Relaxed structures: In5P3As2

Films of In5P3As2 with (010) faces were cut to different thicknesses. Each has the bulk's composition, and bare surfaces. Indices refer to the conventional cell of the ordered crystal (Cm). On the cubic axes of the simpler crystal in which P and As aren't told apart, (010) is of the type {110}. The in-plane lattice was held at the bulk's, and all atoms relaxed.

In5P3As2 (Cm), relaxed in PBE:
{"group": "Cm", "cell": {"a": 14.181, "b": 4.279, "c": 10.478, "beta": 119.53}, "sites": [["As", "2a", 0.002, 0, 0.752], ["As", "2a", 0.1992, 0, 0.5491], ["In", "2a", 0.0003, 0, 0.0058], ["In", "2a", 0.0945, 0.5, 0.3933], ["In", "2a", 0.2067, 0, 0.8085], ["In", "2a", 0.2977, 0.5, 0.1994], ["In", "2a", 0.4009, 0, 0.5929], ["P", "2a", 0.0994, 0.5, 0.1498], ["P", "2a", 0.3026, 0.5, 0.9554], ["P", "2a", 0.3966, 0, 0.3437]]}

The (010) surface of In5P3As2 (Cm), 4.3 Å film, relaxed in PBE:
20
Lattice="12.8222 0 0 -2.8501 10.0825 0 0 0 15.1396" pbc="T T F"
As 5.534 2.614 6.088
As 1.173 8.606 6.082
P -0.268 4.58 6.339
P 11.191 0.589 6.394
P 6.974 6.664 6.353
In 3.75 0.946 7.127
In 5.225 5.005 7.19
In 10.889 2.936 7.348
In -0.533 6.947 7.257
In 6.639 9.006 7.302
In 1.653 3.965 7.838
In 3.053 7.977 7.792
In 7.303 1.905 7.882
In -2.611 10.046 7.95
In 8.736 5.987 8.013
P 3.354 5.63 8.746
P 1.988 1.623 8.786
P 4.718 9.622 8.801
As 9.009 3.565 9.057
As 10.52 7.655 9.052

The (010) surface of In5P3As2 (Cm), 6.4 Å film, relaxed in PBE:
30
Lattice="12.8222 0 0 -2.8501 10.0825 0 0 0 17.2793" pbc="T T F"
As 5.707 2.538 6.198
As 1.487 8.547 6.197
P 11.41 0.488 6.316
P 0.066 4.474 6.311
P 7.085 6.606 6.31
In -0.476 6.903 6.841
In 3.704 0.945 6.858
In 10.942 2.929 6.861
In 5.16 5.035 6.874
In 6.605 9.038 6.894
In 12.59 0.121 8.64
P 1.94 1.584 8.64
In 6.836 2.064 8.64
As 9.052 3.599 8.64
In 1.233 4.1 8.64
P 3.365 5.626 8.64
In 8.222 6.17 8.64
As 10.494 7.615 8.64
In 2.643 8.143 8.64
P 4.787 9.65 8.64
In 3.704 0.945 10.421
In 10.942 2.929 10.418
In 5.16 5.035 10.405
In -0.476 6.903 10.438
In 6.605 9.038 10.385
P 11.41 0.488 10.963
P 0.066 4.474 10.968
P 7.085 6.606 10.969
As 5.707 2.538 11.082
As 1.487 8.547 11.082

The (010) surface of In5P3As2 (Cm), 8.6 Å film, relaxed in PBE:
40
Lattice="12.8222 0 0 -2.8501 10.0825 0 0 0 19.4189" pbc="T T F"
As 5.686 2.533 6.16
As 1.465 8.563 6.165
P 11.414 0.49 6.297
P 0.069 4.491 6.305
P 7.075 6.59 6.295
In 3.753 0.932 7
In 11.002 2.915 6.97
In 5.215 4.997 7.011
In -0.433 6.901 6.963
In 6.679 9.005 7.015
In 12.688 0.102 8.511
In 6.978 1.999 8.452
In 1.313 4.088 8.534
In 8.342 6.116 8.492
In 2.76 8.097 8.473
P 1.987 1.584 8.725
As 9.131 3.567 8.701
P 3.427 5.599 8.727
As 10.548 7.608 8.711
P 4.868 9.606 8.703
P 11.264 0.558 10.692
As 5.562 2.567 10.707
P -0.118 4.564 10.716
P 6.973 6.625 10.694
As 1.295 8.609 10.718
In 3.356 1.075 10.927
In 10.596 3.056 10.946
In 4.852 5.143 10.908
In 6.299 9.129 10.885
In -0.858 7.04 10.967
In 1.693 3.964 12.404
In 8.739 5.973 12.419
In 3.166 7.956 12.449
In -2.621 10.038 12.407
In 7.404 1.86 12.456
P 2.089 1.549 13.124
P 3.577 5.531 13.122
P 5.055 9.532 13.114
As 9.302 3.522 13.254
As 10.672 7.575 13.259
